Monoclinic Zr2Pt2SiGe3 from first principles

This crystal was derived from ZrPtSi2 (Pmn21; itself made from PtSi by substitution) by replacing 75% of the Si by Ge in an ordered pattern.

How was it computed?
PBE: plane-wave DFT (Quantum ESPRESSO), gave the structure

Computing times, on virtual CPUs of a shared server
Method | k-points | One run
PBE (Quantum ESPRESSO) | 9×7×7 | 3.4 min on 8 CPUs
r2SCAN (VASP) | 9×7×7 | not given
One run is the wall time to compute the 8-atom cell from scratch, at fixed geometry with those k-points, plus any analysis of its bands, orbitals and charges, which differs between methods.

The density of states is a broadened average over interpolated bands, and can be 20% or more from the value at the Fermi level itself.

Where are the atoms?
data_Zr2Pt2SiGe3
_symmetry_space_group_name_H-M 'Pm'
_symmetry_Int_Tables_number 6
_cell_length_a 5.604
_cell_length_b 4.079
_cell_length_c 6.225
_cell_angle_alpha 90
_cell_angle_beta 91.23
_cell_angle_gamma 90
loop_
_atom_site_label
_atom_site_fract_x
_atom_site_fract_y
_atom_site_fract_z
Ge1 0.8361 0.5 0.8436
Ge2 0.1376 0 0.5968
Si1 0.6322 0.5 0.4096
Ge3 0.3442 0 0.1574
Zr1 0.3407 0.5 0.8573
Zr2 0.8397 0 0.1488
Pt1 0.6778 0 0.6312
Pt2 0.1917 0.5 0.3552

What does the calculation predict?
Formation energy (eV/atom): PBE gives −0.591
Volume per atom (Å³): PBE gives 17.78
Density of states within 0.4 eV of E_F (states/eV per atom): PBE gives 0.41

It has no band gap in PBE. The machine-learned potential MACE-MPA-0 has no result, as it relaxes the crystal to another structure.

What is known of its stability?
Its PBE energy of mixing from ZrPtSi2 and ZrPtGe2 in the Pmn21 structure is +13 meV/atom.